Relaxed structures: Cs3RbS2

In Cs3RbS2, one S atom in 16 was replaced by O or Se. All runs used one cell of 48 atoms, in which the atoms and the lattice relaxed.

O substituting for S in Cs3RbS2 (P-4m2), 1 in 16, relaxed in HSE06:
{"group": "Fmm2", "cell": {"a": 22.552, "b": 22.908, "c": 16.075}, "sites": [["Cs", "8c", 0, 0.1119, 0.8571], ["Cs", "8c", 0, 0.1239, 0.3687], ["Cs", "8d", 0.103, 0, 0.6428], ["Cs", "8d", 0.1216, 0, 0.8771], ["Cs", "8d", 0.1267, 0, 0.1273], ["Cs", "8d", 0.1269, 0, 0.3812], ["Cs", "16e", 0.1219, 0.2484, 0.8766], ["Cs", "16e", 0.1285, 0.2466, 0.1243], ["Cs", "16e", 0.2493, 0.1254, 0.375], ["O", "4a", 0, 0, 0.7653], ["Rb", "8c", 0, 0.1245, 0.1175], ["Rb", "8c", 0, 0.1379, 0.6161], ["Rb", "16e", 0.2454, 0.1203, 0.625], ["S", "4a", 0, 0, 0.2469], ["S", "8b", 0.25, 0.25, 0.2498], ["S", "8c", 0, 0.2495, 0.2432], ["S", "8d", 0.2446, 0, 0.7476], ["S", "16e", 0.1222, 0.1243, 0.5059], ["S", "16e", 0.1252, 0.1232, 0.001]]}

O substituting for S in Cs3RbS2 (P-4m2), 1 in 16, relaxed in PBEsol:
{"group": "Fmm2", "cell": {"a": 22.143, "b": 22.459, "c": 15.77}, "sites": [["Cs", "8c", 0, 0.1136, 0.8594], ["Cs", "8c", 0, 0.1242, 0.3703], ["Cs", "8d", 0.1052, 0, 0.6409], ["Cs", "8d", 0.1199, 0, 0.8749], ["Cs", "8d", 0.1268, 0, 0.1262], ["Cs", "8d", 0.1269, 0, 0.3794], ["Cs", "16e", 0.1225, 0.2491, 0.8766], ["Cs", "16e", 0.1275, 0.2474, 0.1239], ["Cs", "16e", 0.2496, 0.1249, 0.375], ["O", "4a", 0, 0, 0.7638], ["Rb", "8c", 0, 0.1246, 0.1193], ["Rb", "8c", 0, 0.134, 0.6199], ["Rb", "16e", 0.2465, 0.1214, 0.625], ["S", "4a", 0, 0, 0.2467], ["S", "8b", 0.25, 0.25, 0.2492], ["S", "8c", 0, 0.25, 0.7442], ["S", "8d", 0.2447, 0, 0.7472], ["S", "16e", 0.1225, 0.1239, 0.5058], ["S", "16e", 0.1247, 0.1234, 0.0005]]}

O substituting for S in Cs3RbS2 (P-4m2), 1 in 16, relaxed in r2SCAN:
{"group": "Fmm2", "cell": {"a": 22.511, "b": 22.861, "c": 16.042}, "sites": [["Cs", "8c", 0, 0.114, 0.8595], ["Cs", "8c", 0, 0.1244, 0.3704], ["Cs", "8d", 0.105, 0, 0.6405], ["Cs", "8d", 0.1193, 0, 0.8744], ["Cs", "8d", 0.1268, 0, 0.3793], ["Cs", "8d", 0.1269, 0, 0.1258], ["Cs", "16e", 0.1227, 0.2492, 0.8766], ["Cs", "16e", 0.1273, 0.2475, 0.1237], ["Cs", "16e", 0.2497, 0.1247, 0.375], ["O", "4a", 0, 0, 0.7634], ["Rb", "8c", 0, 0.1246, 0.1197], ["Rb", "8c", 0, 0.1329, 0.6212], ["Rb", "16e", 0.2466, 0.1215, 0.625], ["S", "4a", 0, 0, 0.2465], ["S", "8b", 0.25, 0.25, 0.2489], ["S", "8c", 0, 0.2497, 0.7439], ["S", "8d", 0.2445, 0, 0.7465], ["S", "16e", 0.1223, 0.1237, 0.5065], ["S", "16e", 0.1246, 0.1235, 0.0007]]}

O substituting for S in Cs3RbS2 (P-4m2), 1 in 16, relaxed in r2SCAN+rVV10:
{"group": "Fmm2", "cell": {"a": 22.276, "b": 22.612, "c": 15.869}, "sites": [["Cs", "8c", 0, 0.1156, 0.8612], ["Cs", "8c", 0, 0.1246, 0.3716], ["Cs", "8d", 0.1065, 0, 0.6388], ["Cs", "8d", 0.1178, 0, 0.8725], ["Cs", "8d", 0.1269, 0, 0.3781], ["Cs", "8d", 0.127, 0, 0.1249], ["Cs", "16e", 0.1232, 0.2498, 0.8766], ["Cs", "16e", 0.1265, 0.2482, 0.1234], ["Cs", "16e", 0.2499, 0.1243, 0.375], ["O", "4a", 0, 0, 0.7604], ["Rb", "8c", 0, 0.1247, 0.1213], ["Rb", "8c", 0, 0.1289, 0.6251], ["Rb", "16e", 0.2475, 0.1224, 0.6249], ["S", "4a", 0, 0, 0.2463], ["S", "8b", 0.25, 0.25, 0.2483], ["S", "8c", 0, 0.2492, 0.7447], ["S", "8d", 0.2445, 0, 0.746], ["S", "16e", 0.1226, 0.1233, 0.5067], ["S", "16e", 0.1241, 0.1237, 0.0005]]}

Se substituting for S in Cs3RbS2 (P-4m2), 1 in 16, relaxed in HSE06:
{"group": "Fmm2", "cell": {"a": 22.902, "b": 22.907, "c": 16.195}, "sites": [["Cs", "8c", 0, 0.1247, 0.6248], ["Cs", "8c", 0, 0.1247, 0.3754], ["Cs", "8c", 0, 0.1274, 0.8726], ["Cs", "8c", 0, 0.128, 0.1276], ["Cs", "8d", 0.1248, 0, 0.3752], ["Cs", "8d", 0.1273, 0, 0.8723], ["Cs", "16e", 0.1253, 0.2499, 0.3753], ["Cs", "16e", 0.2499, 0.1252, 0.1248], ["Cs", "16e", 0.25, 0.1253, 0.3753], ["Rb", "8d", 0.1249, 0, 0.6243], ["Rb", "8d", 0.1271, 0, 0.1272], ["Rb", "16e", 0.1255, 0.2496, 0.6249], ["S", "4a", 0, 0, 0.5028], ["S", "8b", 0.25, 0.25, 0.0029], ["S", "8c", 0, 0.249, 0.5028], ["S", "8d", 0.2492, 0, 0.5029], ["S", "16e", 0.1254, 0.1254, 0.7463], ["S", "16e", 0.1255, 0.1254, 0.2481], ["Se", "4a", 0, 0, 0.0032]]}

Se substituting for S in Cs3RbS2 (P-4m2), 1 in 16, relaxed in PBEsol:
{"group": "Fmm2", "cell": {"a": 22.486, "b": 22.49, "c": 15.899}, "sites": [["Cs", "8c", 0, 0.1247, 0.3753], ["Cs", "8c", 0, 0.1247, 0.6248], ["Cs", "8c", 0, 0.1275, 0.8726], ["Cs", "8c", 0, 0.128, 0.1277], ["Cs", "8d", 0.1248, 0, 0.3752], ["Cs", "8d", 0.1274, 0, 0.8723], ["Cs", "16e", 0.1253, 0.2499, 0.3752], ["Cs", "16e", 0.2499, 0.1252, 0.1247], ["Cs", "16e", 0.25, 0.1253, 0.8752], ["Rb", "8d", 0.1249, 0, 0.6244], ["Rb", "8d", 0.1273, 0, 0.1273], ["Rb", "16e", 0.1254, 0.2497, 0.6248], ["S", "4a", 0, 0, 0.5027], ["S", "8b", 0.25, 0.25, 0.0028], ["S", "8c", 0, 0.249, 0.5026], ["S", "8d", 0.2492, 0, 0.5027], ["S", "16e", 0.1254, 0.1254, 0.7464], ["S", "16e", 0.1255, 0.1254, 0.2482], ["Se", "4a", 0, 0, 0.0031]]}

Se substituting for S in Cs3RbS2 (P-4m2), 1 in 16, relaxed in r2SCAN:
{"group": "Fmm2", "cell": {"a": 22.879, "b": 22.886, "c": 16.177}, "sites": [["Cs", "8c", 0, 0.1247, 0.3753], ["Cs", "8c", 0, 0.1247, 0.6248], ["Cs", "8c", 0, 0.1275, 0.8726], ["Cs", "8c", 0, 0.128, 0.1277], ["Cs", "8d", 0.1248, 0, 0.3752], ["Cs", "8d", 0.1274, 0, 0.8723], ["Cs", "16e", 0.1253, 0.2499, 0.3752], ["Cs", "16e", 0.2499, 0.1252, 0.1247], ["Cs", "16e", 0.25, 0.1253, 0.8753], ["Rb", "8d", 0.1249, 0, 0.6244], ["Rb", "8d", 0.1274, 0, 0.1274], ["Rb", "16e", 0.1253, 0.2498, 0.6248], ["S", "4a", 0, 0, 0.5031], ["S", "8b", 0.25, 0.25, 0.0031], ["S", "8c", 0, 0.249, 0.5029], ["S", "8d", 0.2492, 0, 0.5031], ["S", "16e", 0.1254, 0.1255, 0.746], ["S", "16e", 0.1255, 0.1254, 0.2478], ["Se", "4a", 0, 0, 0.0036]]}

Se substituting for S in Cs3RbS2 (P-4m2), 1 in 16, relaxed in r2SCAN+rVV10:
{"group": "Fmm2", "cell": {"a": 22.647, "b": 22.657, "c": 16.012}, "sites": [["Cs", "8c", 0, 0.1246, 0.3753], ["Cs", "8c", 0, 0.1247, 0.6248], ["Cs", "8c", 0, 0.1274, 0.8727], ["Cs", "8c", 0, 0.1281, 0.1278], ["Cs", "8d", 0.1248, 0, 0.3751], ["Cs", "8d", 0.1274, 0, 0.8723], ["Cs", "16e", 0.1253, 0.2499, 0.3752], ["Cs", "16e", 0.2499, 0.1252, 0.1247], ["Cs", "16e", 0.2499, 0.1253, 0.8753], ["Rb", "8d", 0.1248, 0, 0.6245], ["Rb", "8d", 0.1275, 0, 0.1275], ["Rb", "16e", 0.1253, 0.2498, 0.6248], ["S", "4a", 0, 0, 0.5031], ["S", "8b", 0.25, 0.25, 0.0032], ["S", "8c", 0, 0.249, 0.503], ["S", "8d", 0.2492, 0, 0.5031], ["S", "16e", 0.1254, 0.1255, 0.746], ["S", "16e", 0.1255, 0.1254, 0.2478], ["Se", "4a", 0, 0, 0.0038]]}
